Relaxed structures: In3AlN4

The amount of C in In3AlN4 was varied, by putting it in place of one N atom (site 3 of 4) in cells of 32 and 8 atoms. In each cell the atoms and the lattice relaxed.

C substituting for N (site 3 of 4) in In3AlN4 (P3m1), 6.25% C, relaxed in PBEsol (VASP):
{"group": "P3m1", "cell": {"a": 6.84, "c": 11.265}, "sites": [["Al", "1b", "1/3", "2/3", 0.4955], ["Al", "3d", 0.3337, 0.1669, 0.4974], ["C", "1a", 0, 0, 0.0713], ["In", "1a", 0, 0, 0.2618], ["In", "1a", 0, 0, 0.7373], ["In", "1b", "1/3", "2/3", 0.9997], ["In", "3d", 0.0015, 0.5007, 0.7358], ["In", "3d", 0.3321, 0.166, 0.9963], ["In", "3d", 0.5007, 0.0014, 0.2605], ["N", "1a", 0, 0, 0.543], ["N", "1b", "1/3", "2/3", 0.3287], ["N", "1b", "1/3", "2/3", 0.8086], ["N", "3d", 0.0012, 0.5006, 0.5423], ["N", "3d", 0.3349, 0.1674, 0.3318], ["N", "3d", 0.3355, 0.1677, 0.8054], ["N", "3d", 0.5008, 0.0015, 0.0684]]}

C substituting for N (site 3 of 4) in In3AlN4 (P3m1), 25% C, spin-polarized, relaxed in PBEsol (VASP):
8
Lattice="1.7009 -2.9461 0 -3.4019 0 0 0 0 -11.5038" pbc="T T T"
In -1.701 -0.982 -11.384
N -1.701 -0.982 -9.246
In 0 -1.964 -8.429
N 0 -1.964 -6.257
Al -1.701 -0.982 -5.725
N -1.701 -0.982 -3.864
In 0 -1.964 -3.028
C 0 -1.964 -0.843
